Relaxed structures: TaMoSe4

Biaxial strain was applied to TaMoSe4 in the (0001) plane. Positive strain is tensile. The atoms and the rest of the lattice relaxed, so that the only stress is the imposed one.

TaMoSe4 (P-6m2), -0.75% biaxial strain in the (0001) plane, relaxed in PBE+D3(BJ) (VASP):
{"group": "P-6m2", "cell": {"a": 3.328, "c": 12.686}, "sites": [["Mo", "1e", "2/3", "1/3", 0], ["Se", "2h", "1/3", "2/3", 0.1306], ["Se", "2i", "2/3", "1/3", 0.3647], ["Ta", "1d", "1/3", "2/3", 0.5]]}

TaMoSe4 (P-6m2), -1.5% biaxial strain in the (0001) plane, relaxed in PBE+D3(BJ) (VASP):
{"group": "P-6m2", "cell": {"a": 3.303, "c": 12.72}, "sites": [["Mo", "1e", "2/3", "1/3", 0], ["Se", "2h", "1/3", "2/3", 0.1309], ["Se", "2i", "2/3", "1/3", 0.3643], ["Ta", "1d", "1/3", "2/3", 0.5]]}

TaMoSe4 (P-6m2), -2.25% biaxial strain in the (0001) plane, relaxed in PBE+D3(BJ) (VASP):
{"group": "P-6m2", "cell": {"a": 3.278, "c": 12.755}, "sites": [["Mo", "1e", "2/3", "1/3", 0], ["Se", "2h", "1/3", "2/3", 0.1313], ["Se", "2i", "2/3", "1/3", 0.3639], ["Ta", "1d", "1/3", "2/3", 0.5]]}

TaMoSe4 (P-6m2), -2.25% biaxial strain in the (0001) plane, other dimensions held, relaxed in PBE+D3(BJ) (VASP):
{"group": "P-6m2", "cell": {"a": 3.278, "c": 12.656}, "sites": [["Mo", "1e", "2/3", "1/3", 0], ["Se", "2h", "1/3", "2/3", 0.1322], ["Se", "2i", "2/3", "1/3", 0.363], ["Ta", "1d", "1/3", "2/3", 0.5]]}
